Relaxed structures: CdSnGe2O7

Biaxial strain was applied to CdSnGe2O7 in the (001) plane. Positive strain is tensile. Indices refer to the conventional cell of the ordered crystal (C2). The atoms and the rest of the lattice relaxed, so that the only stress is the imposed one.

CdSnGe2O7 (C2), relaxed in r2SCAN (VASP):
{"group": "C2", "cell": {"a": 6.912, "b": 8.67, "c": 4.866, "beta": 102.11}, "sites": [["Cd", "2a", 0, 0.716, 0], ["Ge", "4c", 0.2186, 0.9967, 0.4164], ["O", "2b", 0, 0.9241, 0.5], ["O", "4c", 0.1065, 0.5071, 0.2678], ["O", "4c", 0.1905, 0.1706, 0.2339], ["O", "4c", 0.2329, 0.3437, 0.7992], ["Sn", "2a", 0, 0.3237, 0]]}

CdSnGe2O7 (C2), relaxed in PBEsol (GPAW):
{"group": "C2", "cell": {"a": 6.867, "b": 8.686, "c": 4.895, "beta": 102.07}, "sites": [["Cd", "2a", 0, 0.7154, 0], ["Ge", "4c", 0.2217, 0.9975, 0.4152], ["O", "2b", 0, 0.9238, 0.5], ["O", "4c", 0.1003, 0.5079, 0.2666], ["O", "4c", 0.1964, 0.1732, 0.2319], ["O", "4c", 0.2339, 0.3402, 0.799], ["Sn", "2a", 0, 0.3233, 0]]}

CdSnGe2O7 (C2), relaxed in r2SCAN+rVV10 (VASP):
{"group": "C2", "cell": {"a": 6.891, "b": 8.623, "c": 4.854, "beta": 101.82}, "sites": [["Cd", "2a", 0, 0.7181, 0], ["Ge", "4c", 0.2202, 0.9969, 0.418], ["O", "2b", 0, 0.924, 0.5], ["O", "4c", 0.1061, 0.5079, 0.2662], ["O", "4c", 0.1926, 0.1708, 0.2329], ["O", "4c", 0.2311, 0.3418, 0.7949], ["Sn", "2a", 0, 0.3232, 0]]}

CdSnGe2O7 (C2), relaxed in LDA (SIESTA):
{"group": "C2", "cell": {"a": 6.797, "b": 8.583, "c": 4.863, "beta": 101.01}, "sites": [["Cd", "2a", 0, 0.7209, 0], ["Ge", "4c", 0.2268, 0.9994, 0.4205], ["O", "2b", 0, 0.9265, 0.5], ["O", "4c", 0.0977, 0.51, 0.2636], ["O", "4c", 0.2077, 0.1732, 0.2275], ["O", "4c", 0.2294, 0.3334, 0.7804], ["Sn", "2a", 0, 0.3207, 0]]}

CdSnGe2O7 (C2), -0.8% biaxial strain in the (001) plane, relaxed in r2SCAN (VASP):
{"group": "C2", "cell": {"a": 6.857, "b": 8.6, "c": 4.902, "beta": 101.78}, "sites": [["Cd", "2a", 0, 0.7174, 0], ["Ge", "4c", 0.221, 0.9971, 0.4183], ["O", "2b", 0, 0.9246, 0.5], ["O", "4c", 0.106, 0.5077, 0.2671], ["O", "4c", 0.1932, 0.1707, 0.2322], ["O", "4c", 0.2311, 0.3419, 0.7945], ["Sn", "2a", 0, 0.3233, 0]]}

CdSnGe2O7 (C2), -0.8% biaxial strain in the (001) plane, relaxed in PBEsol (GPAW):
{"group": "C2", "cell": {"a": 6.812, "b": 8.616, "c": 4.93, "beta": 101.71}, "sites": [["Cd", "2a", 0, 0.7169, 0], ["Ge", "4c", 0.2242, 0.9979, 0.4169], ["O", "2b", 0, 0.9245, 0.5], ["O", "4c", 0.0995, 0.5085, 0.2662], ["O", "4c", 0.1989, 0.1733, 0.2302], ["O", "4c", 0.2321, 0.3382, 0.7941], ["Sn", "2a", 0, 0.3229, 0]]}

CdSnGe2O7 (C2), -0.8% biaxial strain in the (001) plane, relaxed in r2SCAN+rVV10 (VASP):
{"group": "C2", "cell": {"a": 6.836, "b": 8.551, "c": 4.889, "beta": 101.53}, "sites": [["Cd", "2a", 0, 0.7196, 0], ["Ge", "4c", 0.2223, 0.9973, 0.4196], ["O", "2b", 0, 0.9243, 0.5], ["O", "4c", 0.1058, 0.5085, 0.2656], ["O", "4c", 0.195, 0.1709, 0.2312], ["O", "4c", 0.2293, 0.3398, 0.7902], ["Sn", "2a", 0, 0.3229, 0]]}

CdSnGe2O7 (C2), -0.8% biaxial strain in the (001) plane, relaxed in LDA (SIESTA):
{"group": "C2", "cell": {"a": 6.742, "b": 8.513, "c": 4.897, "beta": 100.64}, "sites": [["Cd", "2a", 0, 0.7229, 0], ["Ge", "4c", 0.2294, 0.9998, 0.4221], ["O", "2b", 0, 0.9273, 0.5], ["O", "4c", 0.0968, 0.5106, 0.2632], ["O", "4c", 0.2098, 0.1734, 0.2262], ["O", "4c", 0.2277, 0.331, 0.7756], ["Sn", "2a", 0, 0.3202, 0]]}

CdSnGe2O7 (C2), -1.6% biaxial strain in the (001) plane, relaxed in r2SCAN (VASP):
{"group": "C2", "cell": {"a": 6.802, "b": 8.531, "c": 4.936, "beta": 101.44}, "sites": [["Cd", "2a", 0, 0.719, 0], ["Ge", "4c", 0.2235, 0.9975, 0.4199], ["O", "2b", 0, 0.9254, 0.5], ["O", "4c", 0.1055, 0.5083, 0.2665], ["O", "4c", 0.1958, 0.1708, 0.2306], ["O", "4c", 0.2293, 0.3398, 0.7898], ["Sn", "2a", 0, 0.3229, 0]]}

CdSnGe2O7 (C2), -1.6% biaxial strain in the (001) plane, relaxed in PBEsol (GPAW):
{"group": "C2", "cell": {"a": 6.757, "b": 8.547, "c": 4.964, "beta": 101.33}, "sites": [["Cd", "2a", 0, 0.7185, 0], ["Ge", "4c", 0.2268, 0.9983, 0.4185], ["O", "2b", 0, 0.9254, 0.5], ["O", "4c", 0.0987, 0.5091, 0.2659], ["O", "4c", 0.2013, 0.1735, 0.2285], ["O", "4c", 0.2304, 0.3359, 0.7894], ["Sn", "2a", 0, 0.3225, 0]]}

CdSnGe2O7 (C2), -1.6% biaxial strain in the (001) plane, relaxed in r2SCAN+rVV10 (VASP):
{"group": "C2", "cell": {"a": 6.781, "b": 8.482, "c": 4.924, "beta": 101.19}, "sites": [["Cd", "2a", 0, 0.7213, 0], ["Ge", "4c", 0.2246, 0.9978, 0.4214], ["O", "2b", 0, 0.9249, 0.5], ["O", "4c", 0.1054, 0.5092, 0.265], ["O", "4c", 0.1974, 0.1709, 0.2294], ["O", "4c", 0.2275, 0.3378, 0.7853], ["Sn", "2a", 0, 0.3226, 0]]}

CdSnGe2O7 (C2), -1.6% biaxial strain in the (001) plane, relaxed in LDA (SIESTA):
{"group": "C2", "cell": {"a": 6.688, "b": 8.444, "c": 4.93, "beta": 100.27}, "sites": [["Cd", "2a", 0, 0.725, 0], ["Ge", "4c", 0.2318, 0.0001, 0.4236], ["O", "2b", 0, 0.9277, 0.5], ["O", "4c", 0.0958, 0.5113, 0.263], ["O", "4c", 0.2112, 0.1736, 0.2253], ["O", "4c", 0.2262, 0.3287, 0.7712], ["Sn", "2a", 0, 0.3199, 0]]}

CdSnGe2O7 (C2), -2.4% biaxial strain in the (001) plane, relaxed in r2SCAN (VASP):
{"group": "C2", "cell": {"a": 6.746, "b": 8.461, "c": 4.97, "beta": 101.13}, "sites": [["Cd", "2a", 0, 0.7206, 0], ["Ge", "4c", 0.2255, 0.9978, 0.4213], ["O", "2b", 0, 0.9257, 0.5], ["O", "4c", 0.1051, 0.509, 0.2662], ["O", "4c", 0.1979, 0.1708, 0.2291], ["O", "4c", 0.2276, 0.3378, 0.7855], ["Sn", "2a", 0, 0.3227, 0]]}

CdSnGe2O7 (C2), -2.4% biaxial strain in the (001) plane, relaxed in PBEsol (GPAW):
{"group": "C2", "cell": {"a": 6.702, "b": 8.477, "c": 4.997, "beta": 100.94}, "sites": [["Cd", "2a", 0, 0.7203, 0], ["Ge", "4c", 0.2294, 0.9987, 0.42], ["O", "2b", 0, 0.9261, 0.5], ["O", "4c", 0.0977, 0.5097, 0.2658], ["O", "4c", 0.2035, 0.1736, 0.2269], ["O", "4c", 0.2287, 0.3336, 0.7847], ["Sn", "2a", 0, 0.3222, 0]]}

CdSnGe2O7 (C2), -2.4% biaxial strain in the (001) plane, relaxed in r2SCAN+rVV10 (VASP):
{"group": "C2", "cell": {"a": 6.726, "b": 8.414, "c": 4.958, "beta": 100.87}, "sites": [["Cd", "2a", 0, 0.7232, 0], ["Ge", "4c", 0.2267, 0.998, 0.4233], ["O", "2b", 0, 0.9249, 0.5], ["O", "4c", 0.105, 0.51, 0.2644], ["O", "4c", 0.1994, 0.1709, 0.2283], ["O", "4c", 0.2257, 0.3358, 0.781], ["Sn", "2a", 0, 0.3223, 0]]}

CdSnGe2O7 (C2), -2.4% biaxial strain in the (001) plane, relaxed in LDA (SIESTA):
{"group": "C2", "cell": {"a": 6.634, "b": 8.376, "c": 4.962, "beta": 99.88}, "sites": [["Cd", "2a", 0, 0.7271, 0], ["Ge", "4c", 0.2343, 0.0004, 0.4249], ["O", "2b", 0, 0.9284, 0.5], ["O", "4c", 0.0947, 0.512, 0.263], ["O", "4c", 0.2129, 0.1738, 0.2242], ["O", "4c", 0.2247, 0.3263, 0.7671], ["Sn", "2a", 0, 0.3196, 0]]}

CdSnGe2O7 (C2), -2.4% biaxial strain in the (001) plane, other dimensions held, relaxed in r2SCAN (VASP):
{"group": "C2", "cell": {"a": 6.746, "b": 8.461, "c": 4.861, "beta": 101.82}, "sites": [["Cd", "2a", 0, 0.7227, 0], ["Ge", "4c", 0.224, 0.9977, 0.4206], ["O", "2b", 0, 0.9239, 0.5], ["O", "4c", 0.1046, 0.5103, 0.2628], ["O", "4c", 0.1983, 0.1708, 0.2285], ["O", "4c", 0.2257, 0.3365, 0.7819], ["Sn", "2a", 0, 0.3229, 0]]}

CdSnGe2O7 (C2), -2.4% biaxial strain in the (001) plane, other dimensions held, relaxed in PBEsol (GPAW):
{"group": "C2", "cell": {"a": 6.702, "b": 8.477, "c": 4.89, "beta": 101.79}, "sites": [["Cd", "2a", 0, 0.7227, 0], ["Ge", "4c", 0.2273, 0.9985, 0.419], ["O", "2b", 0, 0.9235, 0.5], ["O", "4c", 0.0977, 0.5113, 0.262], ["O", "4c", 0.2036, 0.1735, 0.2263], ["O", "4c", 0.2262, 0.3323, 0.7806], ["Sn", "2a", 0, 0.3228, 0]]}

CdSnGe2O7 (C2), -2.4% biaxial strain in the (001) plane, other dimensions held, relaxed in r2SCAN+rVV10 (VASP):
{"group": "C2", "cell": {"a": 6.726, "b": 8.414, "c": 4.849, "beta": 101.52}, "sites": [["Cd", "2a", 0, 0.7255, 0], ["Ge", "4c", 0.2252, 0.998, 0.4221], ["O", "2b", 0, 0.9233, 0.5], ["O", "4c", 0.1048, 0.5114, 0.261], ["O", "4c", 0.1999, 0.1707, 0.2266], ["O", "4c", 0.2234, 0.3342, 0.7764], ["Sn", "2a", 0, 0.3227, 0]]}

CdSnGe2O7 (C2), -2.4% biaxial strain in the (001) plane, other dimensions held, relaxed in LDA (SIESTA):
{"group": "C2", "cell": {"a": 6.633, "b": 8.376, "c": 4.859, "beta": 100.72}, "sites": [["Cd", "2a", 0, 0.7301, 0], ["Ge", "4c", 0.2323, 0.0003, 0.4241], ["O", "2b", 0, 0.9259, 0.5], ["O", "4c", 0.0954, 0.5136, 0.259], ["O", "4c", 0.2131, 0.1731, 0.2221], ["O", "4c", 0.2215, 0.3249, 0.7613], ["Sn", "2a", 0, 0.3203, 0]]}
